GaB2N3 (Cmcm)

GaB2N3 was modelled from AlB2N3 (Cmcm; itself made from BN by substitution) by replacing Al by Ga.

r2SCAN+rVV10: meta-GGA DFT (VASP), gave the structure
rev-vdW-DF2: plane-wave DFT (VASP), relaxed for itself
TPSS: meta-GGA DFT (VASP), at the r2SCAN+rVV10 geometry

Computing times, on virtual CPUs of a shared Intel Xeon server
Method | k-points | One run
r2SCAN+rVV10 (VASP) | 11×11×5 | 3.2 min on 4 CPUs
rev-vdW-DF2 (VASP) | 11×11×5 | 2.8 min on 2 CPUs
TPSS (VASP) | 11×11×5 | 5.4 min on 2 CPUs
One run is the wall time to compute the 12-atom cell from scratch, at fixed geometry with those k-points, plus any analysis of its bands, orbitals and charges, which differs between methods.

A machine-learned potential finds that this structure, once disturbed, distorts and gains at least 167 meV per atom.

Property | r2SCAN+rVV10 | rev-vdW-DF2 | TPSS
Band gap (eV) | 2.89 | 2.44 | 2.53
Formation energy (eV/atom) | −0.842 | −0.762 | n/a
Volume per atom (Å³) | 9.79 | 10.01 | n/a
Harmonic-mean electron mass (m_e) | 0.520 | 0.533 | 0.517
Harmonic-mean hole mass (m_e) | 0.80 | n/a | 0.80

In r2SCAN+rVV10 the gap is indirect; the valence edge is mainly N p; the conduction edge is mainly Ga p and B p.

data_GaB2N3
_symmetry_space_group_name_H-M 'Cmcm'
_symmetry_Int_Tables_number 63
_cell_length_a 2.67
_cell_length_b 14.528
_cell_length_c 6.059
_cell_angle_alpha 90
_cell_angle_beta 90
_cell_angle_gamma 90
loop_
_atom_site_label
_atom_site_fract_x
_atom_site_fract_y
_atom_site_fract_z
B1 0 0.0394 0.25
B2 0 0.3916 0.25
N1 0 0.5863 0.25
N2 0 0.06 0.75
N3 0 0.2935 0.25
Ga1 0 0.7121 0.25

Ga has 3 N at 1.78 to 1.83 Å; B has 3 N at 1.43 to 1.51 Å.